Crystal record: HfSnP2I2 (Pm)

This crystal was built from HfSnP2Br2 (Pm; itself made from SnS2 by substitution) by replacing Br by I.

We optimised the atoms and lattice with plane-wave PBE+D3(BJ) in VASP, keeping the symmetry.

Computing times, on virtual CPUs of a shared server
Method | k-points | One run
PBE+D3(BJ) (VASP) | 7×10×6 | 4.8 min on 2 CPUs
r2SCAN+rVV10 (VASP) | 7×10×6 | 8.9 min on 4 CPUs
One run is the wall time to compute the 6-atom cell from scratch, at fixed geometry with those k-points, plus any analysis of its bands, orbitals and charges, which differs between methods.

A machine-learned potential finds that this structure, once disturbed, distorts and gains at least 19 meV per atom. The density of states is a broadened average over interpolated bands, and can be 20% or more from the value at the Fermi level itself. The formation energy's elemental references include the I2 molecule and orthorhombic P.

data_HfSnP2I2
_symmetry_space_group_name_H-M 'Pm'
_symmetry_Int_Tables_number 6
_cell_length_a 6.069
_cell_length_b 3.873
_cell_length_c 7.042
_cell_angle_alpha 90
_cell_angle_beta 91.3
_cell_angle_gamma 90
loop_
_atom_site_label
_atom_site_fract_x
_atom_site_fract_y
_atom_site_fract_z
P1 0.7259 0.5 0.1706
P2 0.2802 0 0.3104
I1 0.7383 0 0.6828
I2 0.2549 0.5 0.8614
Sn1 0.0413 0.5 0.4213
Hf1 0.9594 0 0.0536

Property | PBE+D3(BJ)
Formation energy (eV/atom) | −0.477
Volume per atom (Å³) | 27.58
Density of states at E_F (states/eV per atom) | 0.32

It has no band gap in PBE+D3(BJ), and the states at the Fermi level are mainly P p and I p.